Relaxed structures: PtPdTe4

Films of PtPdTe4 with (001) faces were cut to different thicknesses. Each has the bulk's composition, and bare surfaces. The in-plane lattice was held at the bulk's, and all atoms relaxed.

The (001) surface of PtPdTe4 (P21/c), 10.0 Å film, relaxed in PBEsol (VASP):
18
Lattice="6.5967 0 0 0 6.5875 0 0 0 21.4417" pbc="T T F"
Te 5.623 4.338 6.547
Te 4.138 0.982 6.554
Pt 6.442 0.104 7.509
Pd 3.293 3.374 7.492
Te 0.736 2.558 8.105
Te 2.339 5.863 8.097
Te 4.03 2.45 9.929
Te 5.612 5.729 9.925
Pd 3.158 0 10.721
Pt 6.456 3.294 10.721
Te 0.703 0.858 11.517
Te 2.285 4.137 11.513
Te 3.976 0.725 13.345
Te 5.579 4.03 13.337
Pd 3.023 3.213 13.95
Pt 6.471 6.484 13.933
Te 0.693 2.25 14.894
Te 2.177 5.606 14.887
